Relaxed structures: Cr2F5

One point defect at a time was put into Cr2F5: Cr vacancy (4-fold site); Cr vacancy (6-fold site); Cu interstitial. The perfect cell has 28 atoms. Its lattice was held, and the atoms relaxed.

Cr2F5 (C2/c), spin-polarized, relaxed in r2SCAN:
{"group": "C2/c", "cell": {"a": 7.825, "b": 7.414, "c": 7.115, "beta": 120.71}, "sites": [["Cr", "4c", 0.25, 0.25, 0], ["Cr", "4d", 0.25, 0.25, 0.5], ["F", "4e", 0, 0.3184, 0.75], ["F", "8f", 0.1341, 0.2783, 0.18], ["F", "8f", 0.1759, 0.0037, 0.9581]]}

A neutral Cr vacancy (4-fold site) in Cr2F5 (C2/c), 28-atom cell, spin-polarized, relaxed in r2SCAN:
27
Lattice="-0.2752 -3.7071 -6.117 -0.2752 3.7071 -6.117 7.8249 0 0.005" pbc="T T T"
F -0.391 -0.019 -9.551
Cr 3.475 -1.841 -9.152
F 3.478 0.019 -8.797
F 1.541 1.928 -8.841
F 5.485 -1.792 -8.462
F 4.244 2.186 -7.456
F 3.158 -2.234 -7.354
F 6.91 1.428 -7.422
F 0.063 -1.615 -7.337
F 2.042 -0.079 -6.232
Cr 1.681 -1.854 -6.116
Cr 5.593 -1.854 -6.113
F 5.145 0.006 -6.068
Cr 5.593 1.854 -6.113
F 1.32 -3.628 -6
F 3.299 -2.092 -4.894
F 0.204 -1.473 -4.878
F 6.943 1.521 -4.77
F 4.277 2.279 -4.804
F 5.702 -1.915 -3.764
F 3.903 0.024 -3.431
F 1.821 1.779 -3.391
Cr -0.113 -1.866 -3.079
Cr 3.761 -1.837 -3.075
Cr -0.124 1.837 -3.04
F 7.559 -0.024 -2.679
F 6.317 -0.006 -0.041

A neutral Cr vacancy (4-fold site) in Cr2F5 (C2/c), 28-atom cell, spin-polarized, relaxed in PBEsol:
27
Lattice="-0.28 -3.687 -6.0713 -0.28 3.687 -6.0713 7.8873 0 0.0084" pbc="T T T"
F 5.839 -0.005 -12.12
F 7.417 0.012 -9.423
Cr 7.453 -1.839 -9
Cr -0.198 1.837 -8.992
F 3.574 -0.012 -8.778
F 1.684 1.881 -8.586
F 5.679 -1.8 -8.089
F 4.455 2.213 -7.55
F 3.009 -2.245 -7.405
F 0.215 -1.477 -7.263
F 7.075 1.421 -7.24
Cr 1.692 -1.844 -6.069
Cr 5.635 -1.844 -6.065
F 2.15 -0.124 -6.122
F 5.152 0.005 -6.081
Cr 5.635 1.844 -6.065
F 1.233 -3.563 -6.016
F 3.169 -2.21 -4.875
F 4.196 2.266 -4.89
F 0.375 -1.442 -4.734
F 6.816 1.474 -4.58
F 5.592 -1.887 -4.041
F 1.7 1.806 -3.552
F 3.837 0.015 -3.514
Cr 3.818 -1.848 -3.13
Cr 3.582 1.85 -3.146
F 7.714 -0.015 -2.545

A neutral Cr vacancy (6-fold site) in Cr2F5 (C2/c), 28-atom cell, spin-polarized, relaxed in r2SCAN:
27
Lattice="-0.2752 -3.7071 -6.117 -0.2752 3.7071 -6.117 7.8249 0 0.005" pbc="T T T"
F 5.201 -0.002 -11.876
F 7.391 -0.006 -9.217
Cr 3.101 1.847 -9.155
F 3.521 0.006 -9.127
Cr 3.098 -1.84 -8.995
F 1.451 -1.618 -7.974
F 1.484 1.528 -8.025
F 6.605 -2.159 -7.763
F 6.656 2.084 -7.767
F 4.11 -1.994 -7.38
F 4.078 2.003 -7.395
F 5.711 0.002 -6.467
F 0.977 3.487 -6.337
Cr 5.593 -1.854 -6.113
Cr 1.681 1.854 -6.116
Cr 5.593 1.854 -6.113
F 2.385 0.22 -5.895
F 7.077 -1.713 -4.847
F 7.109 1.704 -4.831
F 4.582 -1.548 -4.463
F 4.53 1.623 -4.46
F 1.911 -2.089 -4.257
F 1.878 2.179 -4.207
F 0.55 0.002 -3.266
Cr 0.264 -1.868 -3.236
Cr 0.261 1.86 -3.077
F 3.087 -0.002 -2.849

A neutral Cr vacancy (6-fold site) in Cr2F5 (C2/c), 28-atom cell, spin-polarized, relaxed in PBEsol:
27
Lattice="-0.28 -3.687 -6.0713 -0.28 3.687 -6.0713 7.8873 0 0.0084" pbc="T T T"
F 5.152 -0.001 -11.772
Cr -0.018 -1.83 -9.11
F 3.562 0 -9.126
F 7.429 0 -9.075
Cr 3.121 1.83 -9.1
Cr 3.118 -1.834 -8.946
F 1.472 -1.611 -7.92
F 1.512 1.493 -7.95
F 6.678 -2.202 -7.679
F 6.743 2.126 -7.666
F 4.156 -1.935 -7.342
F 4.12 1.936 -7.348
F 5.839 0.001 -6.429
F 1.079 3.482 -6.314
Cr 5.635 -1.844 -6.065
Cr 1.692 1.844 -6.069
Cr 5.635 1.844 -6.065
F 2.304 0.205 -5.824
F 7.115 -1.752 -4.788
F 7.151 1.751 -4.782
F 4.593 -1.485 -4.451
F 4.528 1.561 -4.464
F 1.911 -2.076 -4.218
F 1.872 2.194 -4.189
F 0.565 0.01 -3.298
Cr 0.266 -1.854 -3.192
F 3.099 -0.01 -2.769

A neutral Cu interstitial in Cr2F5 (C2/c), 28-atom cell, spin-polarized, relaxed in r2SCAN:
29
Lattice="-0.2752 -3.7071 -6.117 -0.2752 3.7071 -6.117 7.8249 0 0.005" pbc="T T T"
F 5.752 -0.015 -11.895
F 6.803 -0.099 -9.366
Cr 3.635 -1.78 -9.174
Cu 1.532 0.009 -9.183
Cr 7.254 1.798 -9.188
F 4.084 0.116 -8.993
F 5.69 -2.213 -8.068
F 2.061 1.584 -8.064
F 0.517 -1.379 -7.651
F 4.644 2.507 -7.645
F 3.246 -1.92 -7.252
F 7.17 1.635 -7.218
F 5.137 0.033 -6.466
Cr 1.669 -1.845 -6.125
Cr 5.582 -1.845 -6.122
Cr 1.67 1.863 -6.125
Cr 5.582 1.862 -6.122
F 2.008 0.002 -5.797
F 0.092 -1.77 -4.997
F 3.994 2.09 -5.026
F 2.821 -2.31 -4.598
F 6.52 1.217 -4.599
F 5.474 -1.477 -4.176
F 1.277 2.142 -4.185
F 3.365 0.086 -3.291
Cr 3.912 -1.724 -3.084
Cr 7.527 1.742 -3.043
F 0.25 -0.068 -2.842
F 1.605 0.015 -0.335

A neutral Cu interstitial in Cr2F5 (C2/c), 28-atom cell, spin-polarized, relaxed in PBEsol:
29
Lattice="-0.28 -3.687 -6.0713 -0.28 3.687 -6.0713 7.8873 0 0.0084" pbc="T T T"
F 5.774 -0.003 -11.791
F 6.825 -0.093 -9.271
Cr 3.634 -1.753 -9.105
Cu 1.54 0.009 -9.113
Cr 7.333 1.77 -9.115
F 4.142 0.11 -8.948
F 5.726 -2.205 -7.998
F 2.112 1.542 -7.984
F 0.507 -1.374 -7.585
F 4.68 2.497 -7.594
F 3.26 -1.856 -7.197
F 7.225 1.649 -7.164
F 5.194 0.021 -6.428
Cr 1.68 -1.835 -6.078
Cr 5.624 -1.835 -6.074
Cr 1.68 1.852 -6.078
Cr 5.624 1.852 -6.074
F 1.972 0.008 -5.697
F 0.1 -1.814 -4.959
F 4.023 2.056 -4.984
F 2.853 -2.295 -4.571
F 6.567 1.208 -4.554
F 1.248 2.163 -4.171
F 5.521 -1.464 -4.15
F 3.39 0.096 -3.242
Cr 3.955 -1.717 -3.064
Cr 7.573 1.735 -3.012
F 0.25 -0.078 -2.843
F 1.669 0.01 -0.387
